Relaxed structures: Ge3Sn

One point defect at a time was put into Ge3Sn: Sn interstitial; Li interstitial. The perfect cell has 32 atoms. Its lattice was held, and the atoms relaxed.

A neutral Li interstitial in Ge3Sn (P-4m2), 32-atom cell, relaxed in PBEsol (GPAW):
{"group": "I-42m", "cell": {"a": 11.788, "c": 11.839}, "sites": [["Ge", "4d", 0, 0.5, 0.25], ["Ge", "4e", 0, 0, 0.2502], ["Ge", "8i", 0.1245, 0.1245, 0.3665], ["Ge", "8i", 0.1279, 0.1279, 0.8644], ["Ge", "8i", 0.2477, 0.2477, 0.2481], ["Ge", "16j", 0.1238, 0.3745, 0.6341], ["Li", "2a", 0, 0, 0], ["Sn", "8f", 0, 0.2533, 0], ["Sn", "8g", 0, 0.2494, 0.5]]}
